Orthorhombic Zn2Ni12CuAg from first principles

Zn2Ni12CuAg was derived from IrNi6Cu (Fmmm) by replacing 50% of the Cu by Ag in an ordered pattern, then replacing Ir by Zn.

Method
VASP relaxed the cell in r2SCAN, with PBE PAW potentials (Ni, Cu, Zn, Ag), a 500 eV cutoff, Gaussian smearing of 0.1 eV. A copy was also relaxed with PBEsol (VASP) and the machine-learned potential SevenNet-0.

Computing times, on virtual CPUs of a shared AMD EPYC server
Method | k-points | One run
r2SCAN (VASP) | 6×5×5 | not given
PBEsol (VASP) | 6×5×5 | not given
SevenNet-0 | n/a | under 1 s on 1 CPU
PBEsol+DMFT (w2dynamics) | 8×6×6 | 17 min on 16 CPUs
One run is the wall time to compute the 16-atom cell from scratch, at fixed geometry with those k-points, plus any analysis of its bands, orbitals and charges, which differs between methods. DMFT's k-points and times are for primitive cells, which can have fewer atoms, and one run covers its bands and all the iterations of its loop.

r2SCAN tends to overstate a metal's moments. The density of states is a broadened average over interpolated bands, and can be 20% or more from the value at the Fermi level itself. The spins were started parallel, and another order may lie lower.

Properties
Property | Method and value
Formation energy (eV/atom) | r2SCAN gives 0.023, PBEsol gives 0.002, SevenNet-0 gives 0.015
Spin moment per atom (μB) | r2SCAN gives 0.40, PBEsol gives 0.30
Volume per atom (Å³) | r2SCAN gives 11.29, PBEsol gives 11.10, SevenNet-0 gives 11.55
Bulk modulus (GPa) | SevenNet-0 gives 179
Density of states within 0.4 eV of E_F (states/eV per atom) | r2SCAN gives 0.98, PBEsol gives 1.34

It has no band gap in r2SCAN, and the states at the Fermi level are mainly Ni d. Dynamical mean-field theory (PBEsol+DMFT in w2dynamics; U = 8.5 eV and J = 0.93 eV on Ni d) describes the paramagnet at 600 K. Such results depend on U and J. The paramagnet is a Fermi liquid. It has a mass enhancement of 2.2 and no large unscreened d moment.

Stability
At 0 K, SevenNet-0 finds no imaginary vibration in a supercell of 32 atoms. In r2SCAN it is unstable against its elements.

Structure
The crystal is orthorhombic, Cmmm (No. 65), with a = 7.027 Å, b = 10.179 Å, c = 5.049 Å. Its sites are Ni 4j (0, 0.2520, 1/2), 4i (0, 0.2484, 0), 16r (0.257, 0.1315, 0.245); Ag 2d (0, 0, 1/2); Cu 2b (0, 1/2, 0); Zn 2a (0, 0, 0), 2c (0, 1/2, 1/2).